Relaxed structures: BiSCl

The amount of P in BiSCl was varied, by putting it in place of one S atom in cells of 24 and 12 atoms. In each cell the atoms and the lattice relaxed.

BiSCl (Pnma), relaxed in r2SCAN+D3(BJ) (VASP):
{"group": "Pnma", "cell": {"a": 7.808, "b": 3.988, "c": 9.923}, "sites": [["Bi", "4c", 0.1386, 0.25, 0.1341], ["Cl", "4c", 0.0177, 0.25, 0.6915], ["S", "4c", 0.1779, 0.75, 0.9516]]}

P substituting for S in BiSCl (Pnma), 12.5% P, spin-polarized, relaxed in r2SCAN+D3(BJ) (VASP):
24
Lattice="0 -7.9878 0 7.7567 -3.9939 0.0194 0.0235 3.9939 10.0049" pbc="T T T"
S 6.421 -11.019 0.481
S 6.421 -6.954 0.481
Bi 1.149 -6.955 1.351
Bi 1.149 -3.03 1.351
Cl 3.797 -8.986 1.923
Cl 3.802 -4.992 1.956
Cl 7.639 -4.992 3.095
Cl 7.502 -8.986 3.165
Bi 5.019 -6.998 3.684
Bi 5.019 -2.987 3.684
S 2.514 -7.005 4.511
S 2.514 -2.979 4.511
S 5.278 -4.992 5.497
S 5.258 -0.998 5.517
Bi 2.798 -4.992 6.294
Bi 2.782 -0.998 6.321
Cl 0.133 -2.991 6.915
Cl 0.133 0.994 6.915
Cl 3.968 -3.055 8.106
Cl 3.968 1.058 8.106
Bi 6.639 -0.998 8.588
Bi 6.694 -4.992 8.723
S 1.427 -0.998 9.52
P 1.34 2.995 9.598

P substituting for S in BiSCl (Pnma), 12.5% P, spin-polarized, relaxed in PBE+D3(BJ) (Quantum ESPRESSO) (doubtful):
24
Lattice="0 -8.0156 0 7.8762 -4.0078 -0.0018 -0.0021 4.0078 9.4959" pbc="T T T"
S 6.503 -11.007 0.523
S 6.503 -7.028 0.523
Bi 1.151 -7.02 1.274
Bi 1.151 -2.999 1.274
Cl 3.871 -9.018 1.722
Cl 3.885 -5.01 1.721
Cl 7.754 -5.01 3.021
Cl 7.666 -9.018 3.083
Bi 5.095 -7.02 3.444
Bi 5.095 -2.999 3.444
S 2.546 -7.008 4.221
S 2.546 -3.011 4.221
S 5.304 -5.01 5.271
S 5.304 -1.002 5.277
Bi 2.787 -1.002 6.023
Bi 2.788 -5.01 6.092
Cl 0.091 -2.973 6.473
Cl 0.091 0.969 6.473
Cl 4.015 -3.033 7.762
Cl 4.015 1.029 7.762
Bi 6.731 -5.01 8.17
Bi 6.761 -1.002 8.228
P 1.447 3.006 8.941
S 1.387 -1.002 8.984

P substituting for S in BiSCl (Pnma), 25% P, relaxed in r2SCAN+D3(BJ) (VASP):
12
Lattice="0 -3.9999 0 -8.0552 0 0.2292 0.278 0 -9.5732" pbc="T T T"
S -1.205 -3 -9.058
Bi -6.784 -3 -8.047
Cl -3.733 -1 -7.737
Cl -0.119 -1 -6.351
Bi -2.628 -3 -6.022
S -5.23 -3 -5.34
S -2.57 -1 -4.163
Bi -5.074 -1 -3.489
Cl -7.781 -3 -2.72
Cl -4.013 -3 -1.739
Bi -1.005 -1 -1.249
P -6.521 -1 -0.148

P substituting for S in BiSCl (Pnma), 25% P, relaxed in PBE+D3(BJ) (Quantum ESPRESSO):
12
Lattice="0 -4.0032 0 -8.0145 0 0.2115 0.2605 0 -9.3971" pbc="T T T"
S -1.214 -3.002 -8.861
Bi -6.718 -3.002 -7.917
Cl -3.735 -1.001 -7.647
Cl -0.122 -1.001 -6.215
Bi -2.594 -3.002 -5.927
S -5.222 -3.002 -5.249
S -2.569 -1.001 -4.062
Bi -5.098 -1.001 -3.385
Cl -7.761 -3.002 -2.733
Cl -3.992 -3.002 -1.657
Bi -1.033 -1.001 -1.238
P -6.467 -1.001 -0.222
